Computed properties of HfFe2Al (P4/mmm)

The starting structure is a calculated one from the Alexandria database (agm001196969).

The geometry is from r2SCAN (VASP, 450 eV cutoff) under symmetry constraints. Single-point runs followed with PBEsol+SOC (VASP). Values from PBEsol (GPAW) and the machine-learned potential SevenNet-0 follow a separate relaxation.

Computing times, on virtual CPUs of a shared Intel Xeon server
Method | k-points | One run
r2SCAN (VASP) | 8×8×11 | not given
PBEsol (GPAW) | 8×8×11 | 2.3 min on 2 CPUs
PBEsol+SOC (VASP) | 8×8×11 | not given
TPSS (VASP) | 8×8×11 | not given
SevenNet-0 | n/a | under 1 s on 1 CPU
PBEsol+DMFT (w2dynamics) | 12×8×8 | not given
One run is the wall time to compute the 4-atom cell from scratch, at fixed geometry with those k-points, plus any analysis of its bands, orbitals and charges, which differs between methods. DMFT's k-points and times are for primitive cells, which can have fewer atoms, and one run covers its bands and all the iterations of its loop.

r2SCAN tends to overstate a metal's moments. The density of states is a broadened average over interpolated bands, and can be 20% or more from the value at the Fermi level itself. The spins were started parallel, and another order may lie lower. A review of the runs doubts the density of states and formation energy from r2SCAN (VASP), as the run may have ended in a false, metastable or unconverged electronic or spin state.

data_HfFe2Al
_symmetry_space_group_name_H-M 'P4/mmm'
_symmetry_Int_Tables_number 123
_cell_length_a 4.197
_cell_length_b 4.197
_cell_length_c 3.048
_cell_angle_alpha 90
_cell_angle_beta 90
_cell_angle_gamma 90
loop_
_atom_site_label
_atom_site_fract_x
_atom_site_fract_y
_atom_site_fract_z
Al1 0.5 0.5 0
Fe1 0 0.5 0.5
Hf1 0 0 0

Property | Method and value
Formation energy (eV/atom) | r2SCAN gives −0.141, PBEsol gives −0.347, SevenNet-0 gives −0.339
Bulk modulus (GPa) | PBEsol gives 183, SevenNet-0 gives 141
Density of states within 0.4 eV of E_F (states/eV per atom) | r2SCAN gives 0.67, PBEsol gives 1.04, PBEsol+SOC gives 1.06
Shear modulus (GPa) | PBEsol gives 94, SevenNet-0 gives 50

r2SCAN in the program GPAW has no result, as it didn't converge within the allowed steps. The hybrid HSE06 in the program VASP has no result, as it failed a test of convergence.

At 0 K, PBEsol finds no imaginary vibration at the zone centre, though SevenNet-0 finds it unstable, with imaginary vibration in a supercell of 64 atoms (down to 68i cm⁻¹).